Relaxed structures: GdVO4

Films of GdVO4 with (110) faces were cut to different thicknesses. Each has the bulk's composition, and bare surfaces. The in-plane lattice was held at the bulk's, and all atoms relaxed.

GdVO4 (I41/amd), spin-polarized, relaxed in PBE (VASP):
{"group": "I4_1/amd", "origin": 2, "cell": {"a": 7.28, "c": 6.378}, "sites": [["Gd", "4a", 0, 0.25, 0.875], ["O", "16h", 0, 0.0675, 0.2027], ["V", "4b", 0, 0.25, 0.375]]}

The (110) surface of GdVO4 (I41/amd), 5.1 Å film, spin-polarized, relaxed in PBE (VASP):
12
Lattice="6.0552 0 0 -2.6967 5.4216 0 0 0 17.4526" pbc="T T F"
O 0.388 2.06 6.447
O 2.971 3.361 6.447
V 1.679 2.711 7.334
Gd 0 0 7.594
O 2.007 1.239 8.284
O 1.352 4.183 8.284
O 5.034 1.239 9.168
O -1.676 4.183 9.168
Gd 3.028 0 9.859
V -1.348 2.711 10.118
O 3.416 2.06 11.006
O -0.057 3.361 11.006

The (110) surface of GdVO4 (I41/amd), 7.7 Å film, spin-polarized, relaxed in PBE (VASP):
18
Lattice="6.0552 0 0 -2.6967 5.4216 0 0 0 20.0264" pbc="T T F"
O 0.379 2.047 6.471
O 2.979 3.374 6.471
V 1.679 2.711 7.361
Gd 0 0 7.553
O 1.988 1.257 8.325
O 1.37 4.164 8.325
O 4.944 1.281 9.084
O -1.585 4.14 9.084
Gd 3.028 0 10.013
V -1.348 2.711 10.013
O 3.321 2.286 10.942
O 0.037 3.135 10.942
O 1.439 0.371 11.702
O 1.92 5.051 11.702
Gd 1.679 2.711 12.473
V 0 0 12.665
O 0.015 1.46 13.556
O 3.343 3.962 13.556

The (110) surface of GdVO4 (I41/amd), 10.3 Å film, spin-polarized, relaxed in PBE (VASP):
24
Lattice="6.0552 0 0 -2.6967 5.4216 0 0 0 22.6002" pbc="T T F"
O 0.381 2.046 6.463
O 2.978 3.375 6.463
V 1.679 2.711 7.35
Gd 0 0 7.563
O 1.995 1.256 8.312
O 1.363 4.165 8.312
O 4.948 1.27 9.097
O -1.589 4.151 9.097
Gd 3.028 0 9.97
V -1.348 2.711 10.03
O 3.343 2.271 10.97
O 0.015 3.151 10.97
O 1.364 0.44 11.63
O 1.995 4.981 11.63
V 0 0 12.57
Gd 1.679 2.711 12.63
O -0.241 1.441 13.503
O 3.599 3.981 13.503
O 2.712 1.454 14.288
O 0.647 3.967 14.288
Gd -1.348 2.711 15.037
V 3.028 0 15.25
O 4.326 0.665 16.137
O -0.968 4.757 16.137
